Orthorhombic HfNb3C2N2 from first principles

This crystal was built from HfTi3C2N2 (Pmmm; itself made from TiN by substitution) by replacing Ti by Nb.

Method
We optimised the atoms and lattice with plane-wave r2SCAN, keeping the symmetry. We then ran the hybrid HSE12 on the result. For comparison we relaxed it with PBEsol and the machine-learned potential PET-MAD-S 1.6.

Computing times, on virtual CPUs of a shared Intel Xeon server
Method | k-points | One run
r2SCAN | 12×8×6 | 2.1 min on 1 CPU
PBEsol | 12×8×6 | 80 s on 1 CPU
r2SCAN+SOC | 12×8×6 | 4.3 min on 2 CPUs
HSE06 | 10×7×5 | 84 s on 4 CPUs
HSE12 | 10×7×5 | 1.9 min on 4 CPUs
PET-MAD-S 1.6 | n/a | under 1 s on 1 CPU
One run is the wall time to compute the 8-atom cell from scratch, at fixed geometry with those k-points, plus any analysis of its bands, orbitals and charges, which differs between methods.

The formation energy's elemental references include diamond-cubic C. HSE12 tends to make a metal's bands too wide and its moments too large, so a GGA is often nearer to measurement. HSE12 is a refit of the screened hybrid HSE06, with more exact exchange. The density of states is a broadened average over interpolated bands, and can be 20% or more from the value at the Fermi level itself.

Structure
{"space_group": "Pmmm (No. 47)", "abc_angstrom": [3.175, 4.473, 6.342], "angles": [90, 90, 90], "sites": [["C", "2s", 0.5, 0, 0.2518], ["N", "1e", 0, 0.5, 0], ["N", "1g", 0, 0.5, 0.5], ["Nb", "2t", 0.5, 0.5, 0.2612], ["Nb", "1c", 0, 0, 0.5], ["Hf", "1a", 0, 0, 0]]}

Properties
Property | Method and value
Formation energy (eV/atom) | r2SCAN gives −1.061, PBEsol gives −1.037, PET-MAD-S 1.6 gives −1.084
Volume per atom (Å³) | r2SCAN gives 11.26, PBEsol gives 11.02, PET-MAD-S 1.6 gives 11.33
Bulk modulus (GPa) | PBEsol gives 299, PET-MAD-S 1.6 gives 256
Density of states at E_F (states/eV per atom) | r2SCAN gives 0.38, PBEsol gives 0.38, HSE12 gives 0.31
Shear modulus (GPa) | PBEsol gives 181, PET-MAD-S 1.6 gives 136
Debye temperature from elasticity (K) | PBEsol gives 646, PET-MAD-S 1.6 gives 564

It has no band gap in r2SCAN, and the states at the Fermi level are mainly Nb d. It has none in HSE06 or HSE12 either.

Stability
At 0 K, PBEsol finds an imaginary vibration in a supercell of 192 atoms, which may only come from too few k-points.